Relaxed structures: Co2Si

In Co2Si, one Si atom in 8 was replaced by Fe, Cu or Au. All runs used one cell of 24 atoms, in which the atoms and the lattice relaxed.

Fe substituting for Si in Co2Si (Pnma), 1 in 8, spin-polarized, relaxed in r2SCAN:
24
Lattice="-4.8396 3.7287 0.0046 4.8396 3.7287 -0.0046 0.0067 -3.7287 -6.9952" pbc="T T T"
Co -1.561 0.932 -6.579
Co 3.246 0.932 -6.541
Si 0.93 0.932 -6.28
Si -3.83 0.932 -6.241
Co -0.175 -0.941 -5.429
Co -0.175 2.806 -5.429
Co 2.243 -0.899 -5.105
Co 2.243 2.763 -5.105
Fe -1.55 0.932 -4.172
Si 3.379 0.932 -4.207
Co 0.834 0.932 -3.935
Co 0.837 4.661 -3.944
Co -0.789 -0.964 -3.027
Co -0.789 2.829 -3.027
Si -3.304 2.781 -2.814
Si 1.536 2.812 -2.818
Co -2.26 4.661 -1.95
Co -2.25 0.932 -1.881
Co 0.174 0.932 -1.556
Co 0.169 4.661 -1.551
Si -0.973 2.793 -0.711
Si 3.867 2.8 -0.716
Co -3.281 2.804 -0.46
Co 1.559 2.789 -0.464

Fe substituting for Si in Co2Si (Pnma), 1 in 8, spin-polarized, relaxed in PBEsol:
24
Lattice="-4.7964 3.6874 -0.0085 4.7964 3.6874 0.0085 -0.0124 -3.6874 -6.9846" pbc="T T T"
Co -1.564 0.922 -6.55
Co 3.214 0.922 -6.524
Si 0.909 0.922 -6.254
Si -3.829 0.922 -6.236
Co -0.21 -0.912 -5.437
Co -0.21 2.756 -5.437
Co 2.194 -0.887 -5.057
Co 2.194 2.731 -5.057
Fe -1.525 0.922 -4.218
Si 3.334 0.922 -4.212
Co 0.809 0.922 -3.92
Co 0.824 4.609 -3.942
Co -0.812 -0.943 -3.038
Co -0.812 2.787 -3.038
Si -3.306 2.746 -2.786
Si 1.49 2.785 -2.777
Co -2.229 4.609 -1.967
Co -2.211 0.922 -1.924
Co 0.185 0.922 -1.525
Co 0.18 4.609 -1.537
Si -0.947 2.764 -0.736
Si 3.849 2.767 -0.727
Co -3.237 2.769 -0.462
Co 1.56 2.762 -0.453

Cu substituting for Si in Co2Si (Pnma), 1 in 8, spin-polarized, relaxed in r2SCAN:
24
Lattice="-4.8478 3.7232 -0.0313 4.8478 3.7232 0.0313 -0.0455 -3.7232 -7.0149" pbc="T T T"
Co -1.595 0.931 -6.627
Co 3.199 0.931 -6.56
Si -3.871 0.931 -6.284
Si 0.89 0.931 -6.29
Co -0.222 -0.947 -5.45
Co -0.222 2.809 -5.45
Co 2.186 -0.853 -5.075
Co 2.186 2.715 -5.075
Cu -1.599 0.931 -4.266
Si 3.397 0.931 -4.232
Co 0.755 0.931 -3.931
Co 0.813 4.654 -3.931
Co -0.869 -0.933 -3.059
Co -0.869 2.795 -3.059
Si -3.405 2.79 -2.793
Si 1.443 2.795 -2.761
Co -2.25 4.654 -1.994
Co -2.235 0.931 -1.938
Co 0.197 0.931 -1.53
Co 0.182 4.654 -1.547
Si -0.934 2.786 -0.723
Si 3.913 2.799 -0.692
Co -3.242 2.798 -0.471
Co 1.606 2.786 -0.44

Cu substituting for Si in Co2Si (Pnma), 1 in 8, spin-polarized, relaxed in PBEsol:
24
Lattice="-4.8018 3.6927 -0.0065 4.8018 3.6927 0.0065 -0.0094 -3.6927 -6.9786" pbc="T T T"
Co -1.556 0.923 -6.553
Co 3.207 0.923 -6.536
Si -3.823 0.923 -6.232
Si 0.906 0.923 -6.237
Co -0.205 -0.939 -5.449
Co -0.205 2.785 -5.449
Co 2.195 -0.864 -5.059
Co 2.195 2.711 -5.059
Cu -1.53 0.923 -4.207
Si 3.341 0.923 -4.207
Co 0.825 0.923 -3.903
Co 0.816 4.616 -3.941
Co -0.806 -0.949 -3.018
Co -0.806 2.796 -3.018
Si -3.309 2.751 -2.786
Si 1.493 2.789 -2.779
Co -2.235 4.616 -1.954
Co -2.213 0.923 -1.914
Co 0.183 0.923 -1.528
Co 0.178 4.616 -1.544
Si -0.946 2.769 -0.732
Si 3.856 2.77 -0.725
Co -3.237 2.769 -0.459
Co 1.564 2.77 -0.452

Au substituting for Si in Co2Si (Pnma), 1 in 8, spin-polarized, relaxed in r2SCAN:
24
Lattice="-4.8845 3.7604 -0.0532 4.8845 3.7604 0.0532 -0.0775 -3.7604 -7.111" pbc="T T T"
Co -1.66 0.94 -6.793
Co 3.156 0.94 -6.63
Si -3.981 0.94 -6.427
Si 0.799 0.94 -6.449
Co -0.271 -0.965 -5.549
Co -0.271 2.845 -5.549
Co 2.143 -0.822 -5.151
Co 2.143 2.702 -5.151
Au -1.532 0.94 -4.32
Si 3.424 0.94 -4.284
Co 0.944 0.94 -3.984
Co 0.81 4.701 -3.996
Co -0.815 2.917 -3.073
Co 4.069 2.723 -3.02
Si -3.439 2.804 -2.772
Si 1.446 2.837 -2.719
Co -2.285 4.701 -2.028
Co -2.27 0.94 -1.91
Co 0.174 0.94 -1.561
Co 0.173 4.701 -1.568
Si -0.984 2.806 -0.763
Si 3.901 2.834 -0.71
Co -3.302 2.835 -0.464
Co 1.583 2.805 -0.411

Au substituting for Si in Co2Si (Pnma), 1 in 8, spin-polarized, relaxed in PBEsol:
24
Lattice="-4.844 3.7163 -0.0316 4.844 3.7163 0.0316 -0.0457 -3.7163 -7.0795" pbc="T T T"
Co -1.61 0.929 -6.727
Co 3.171 0.929 -6.618
Si -3.892 0.929 -6.359
Si 0.851 0.929 -6.342
Co -0.248 -0.977 -5.576
Co -0.248 2.835 -5.576
Co 2.143 -0.819 -5.147
Co 2.143 2.677 -5.147
Au -1.528 0.929 -4.284
Si 3.361 0.929 -4.27
Co 0.783 4.645 -3.993
Co 0.914 0.929 -3.926
Co 4.044 2.695 -2.988
Co -0.8 2.879 -3.02
Si -3.366 2.764 -2.796
Si 1.478 2.81 -2.765
Co -2.258 4.645 -1.996
Co -2.242 0.929 -1.902
Co 0.188 0.929 -1.54
Co 0.188 4.645 -1.549
Si -0.961 2.777 -0.754
Si 3.883 2.797 -0.722
Co -3.27 2.789 -0.478
Co 1.574 2.785 -0.446
